Relaxed structures: SrMgSn

In SrMgSn, a fraction x of the Sn atoms was replaced by Ga. Every composition used one cell of 12 atoms with 4 of these sites, and the atoms and the lattice relaxed.

SrMgSn (Pnma), relaxed in r2SCAN (VASP):
{"group": "Pnma", "cell": {"a": 8.211, "b": 4.884, "c": 8.848}, "sites": [["Mg", "4c", 0.1474, 0.25, 0.432], ["Sn", "4c", 0.2209, 0.75, 0.6066], ["Sr", "4c", 0.0108, 0.25, 0.8106]]}

SrMgSn (Pnma), relaxed in PBEsol (Quantum ESPRESSO):
{"group": "Pnma", "cell": {"a": 8.093, "b": 4.863, "c": 8.75}, "sites": [["Mg", "4c", 0.1511, 0.25, 0.4309], ["Sn", "4c", 0.2218, 0.75, 0.6065], ["Sr", "4c", 0.0101, 0.25, 0.8089]]}

SrMgSn (Pnma), relaxed in LDA (SIESTA):
{"group": "Pnma", "cell": {"a": 7.997, "b": 4.813, "c": 8.681}, "sites": [["Mg", "4c", 0.15, 0.25, 0.4312], ["Sn", "4c", 0.2239, 0.75, 0.6067], ["Sr", "4c", 0.0103, 0.25, 0.8084]]}

Sr4Mg4GaSn3 (Pm), relaxed in PBEsol (Quantum ESPRESSO):
{"group": "Pm", "cell": {"a": 8.071, "b": 4.806, "c": 8.72, "beta": 90.21}, "sites": [["Ga", "1a", 0.7817, 0, 0.3919], ["Mg", "1a", 0.138, 0, 0.4319], ["Mg", "1a", 0.6582, 0, 0.0767], ["Mg", "1b", 0.3496, 0.5, 0.9314], ["Mg", "1b", 0.8449, 0.5, 0.5601], ["Sn", "1a", 0.2802, 0, 0.11], ["Sn", "1b", 0.2198, 0.5, 0.6068], ["Sn", "1b", 0.7201, 0.5, 0.8923], ["Sr", "1a", 0.0087, 0, 0.81], ["Sr", "1a", 0.5146, 0, 0.6851], ["Sr", "1b", 0.4952, 0.5, 0.3111], ["Sr", "1b", 0.9891, 0.5, 0.1927]]}

Sr4Mg4GaSn3 (Pm), relaxed in LDA (SIESTA):
{"group": "Pm", "cell": {"a": 7.973, "b": 4.755, "c": 8.641, "beta": 90.21}, "sites": [["Ga", "1a", 0.7794, 0, 0.3916], ["Mg", "1a", 0.1356, 0, 0.4322], ["Mg", "1a", 0.658, 0, 0.0773], ["Mg", "1b", 0.3507, 0.5, 0.9316], ["Mg", "1b", 0.8458, 0.5, 0.5591], ["Sn", "1a", 0.2785, 0, 0.1105], ["Sn", "1b", 0.2218, 0.5, 0.607], ["Sn", "1b", 0.722, 0.5, 0.8918], ["Sr", "1a", 0.0091, 0, 0.8094], ["Sr", "1a", 0.5148, 0, 0.6852], ["Sr", "1b", 0.4956, 0.5, 0.3108], ["Sr", "1b", 0.9889, 0.5, 0.1935]]}

Sr2Mg2GaSn (Pmc21), relaxed in PBEsol (Quantum ESPRESSO):
{"group": "Pmc2_1", "cell": {"a": 4.761, "b": 8.698, "c": 8.017}, "sites": [["Ga", "2b", 0.5, 0.1353, 0.2168], ["Mg", "2a", 0, 0.3097, 0.1541], ["Mg", "2b", 0.5, 0.1763, 0.853], ["Sn", "2a", 0, 0.359, 0.7825], ["Sr", "2a", 0, 0.0596, 0.5078], ["Sr", "2b", 0.5, 0.4323, 0.4859]]}

Sr2Mg2GaSn (Pmc21), relaxed in LDA (SIESTA):
{"group": "Pmc2_1", "cell": {"a": 4.708, "b": 8.613, "c": 7.916}, "sites": [["Ga", "2b", 0.5, 0.1342, 0.2187], ["Mg", "2a", 0, 0.3082, 0.1527], ["Mg", "2b", 0.5, 0.1766, 0.8556], ["Sn", "2a", 0, 0.3601, 0.7804], ["Sr", "2a", 0, 0.0595, 0.5075], ["Sr", "2b", 0.5, 0.4317, 0.4852]]}

Sr4Mg4Ga3Sn (Pm), relaxed in PBEsol (Quantum ESPRESSO):
{"group": "Pm", "cell": {"a": 7.957, "b": 4.748, "c": 8.612, "beta": 90.42}, "sites": [["Ga", "1a", 0.7115, 0, 0.1078], ["Ga", "1b", 0.2854, 0.5, 0.8887], ["Ga", "1b", 0.7877, 0.5, 0.6141], ["Mg", "1a", 0.3526, 0, 0.0588], ["Mg", "1a", 0.8423, 0, 0.433], ["Mg", "1b", 0.1491, 0.5, 0.5735], ["Mg", "1b", 0.6491, 0.5, 0.9358], ["Sn", "1a", 0.2167, 0, 0.3885], ["Sr", "1a", 0.4933, 0, 0.6904], ["Sr", "1a", 0.9882, 0, 0.8143], ["Sr", "1b", 0.0082, 0.5, 0.1805], ["Sr", "1b", 0.5159, 0.5, 0.3146]]}

Sr4Mg4Ga3Sn (Pm), relaxed in LDA (SIESTA):
{"group": "Pm", "cell": {"a": 7.859, "b": 4.689, "c": 8.518, "beta": 90.4}, "sites": [["Ga", "1a", 0.7141, 0, 0.1096], ["Ga", "1b", 0.2834, 0.5, 0.8872], ["Ga", "1b", 0.7853, 0.5, 0.6157], ["Mg", "1a", 0.3552, 0, 0.0574], ["Mg", "1a", 0.8435, 0, 0.4342], ["Mg", "1b", 0.1465, 0.5, 0.573], ["Mg", "1b", 0.6469, 0.5, 0.9367], ["Sn", "1a", 0.2187, 0, 0.3869], ["Sr", "1a", 0.4934, 0, 0.69], ["Sr", "1a", 0.9883, 0, 0.8148], ["Sr", "1b", 0.0081, 0.5, 0.1796], ["Sr", "1b", 0.5167, 0.5, 0.3148]]}

SrMgGa (Pnma), relaxed in PBEsol (Quantum ESPRESSO):
{"group": "Pnma", "cell": {"a": 7.893, "b": 4.748, "c": 8.482}, "sites": [["Ga", "4c", 0.2109, 0.75, 0.6121], ["Mg", "4c", 0.1512, 0.25, 0.4351], ["Sr", "4c", 0.0109, 0.25, 0.8161]]}

SrMgGa (Pnma), relaxed in LDA (SIESTA):
{"group": "Pnma", "cell": {"a": 7.796, "b": 4.683, "c": 8.377}, "sites": [["Ga", "4c", 0.2132, 0.75, 0.6142], ["Mg", "4c", 0.1484, 0.25, 0.4363], ["Sr", "4c", 0.0107, 0.25, 0.8172]]}
